Relaxed structures: CoCuGe2

In CoCuGe2, every Ge atom was replaced by Si, Ga or Sn. Each began in the structure of CoCuGe2, and the atoms and the lattice relaxed within its symmetry.

CoCuSi2 (Pmn21), held on the lattice of CoCuGe2, relaxed in PBE (GPAW):
{"group": "Pmn2_1", "cell": {"a": 3.532, "b": 5.42, "c": 5.916}, "sites": [["Co", "2a", 0, 0.2491, 0.6961], ["Cu", "2a", 0, 0.765, 0.8112], ["Si", "2a", 0, 0.4443, 0.0774], ["Si", "2a", 0, 0.9203, 0.4153]]}
